Relaxed structures: KMgF3

Biaxial strain was applied to KMgF3 in the (001) plane. Positive strain is tensile. The atoms and the rest of the lattice relaxed, so that the only stress is the imposed one.

KMgF3 (Pm-3m), +1% biaxial strain in the (001) plane, relaxed in PBEsol (Quantum ESPRESSO):
{"group": "P4/mmm", "cell": {"a": 4.025, "c": 3.964}, "sites": [["F", "1b", 0, 0, 0.5], ["F", "2f", 0, 0.5, 0], ["K", "1d", 0.5, 0.5, 0.5], ["Mg", "1a", 0, 0, 0]]}

KMgF3 (Pm-3m), +2% biaxial strain in the (001) plane, relaxed in PBEsol (Quantum ESPRESSO):
{"group": "P4/mmm", "cell": {"a": 4.065, "c": 3.943}, "sites": [["F", "1b", 0, 0, 0.5], ["F", "2f", 0, 0.5, 0], ["K", "1d", 0.5, 0.5, 0.5], ["Mg", "1a", 0, 0, 0]]}

KMgF3 (Pm-3m), +3% biaxial strain in the (001) plane, relaxed in PBEsol (Quantum ESPRESSO):
{"group": "P4/mmm", "cell": {"a": 4.105, "c": 3.924}, "sites": [["F", "1b", 0, 0, 0.5], ["F", "2f", 0, 0.5, 0], ["K", "1d", 0.5, 0.5, 0.5], ["Mg", "1a", 0, 0, 0]]}

KMgF3 (Pm-3m), +3% biaxial strain in the (001) plane, other dimensions held, relaxed in PBEsol (Quantum ESPRESSO):
{"group": "P4/mmm", "cell": {"a": 4.105, "c": 3.986}, "sites": [["F", "1b", 0, 0, 0.5], ["F", "2f", 0, 0.5, 0], ["K", "1d", 0.5, 0.5, 0.5], ["Mg", "1a", 0, 0, 0]]}
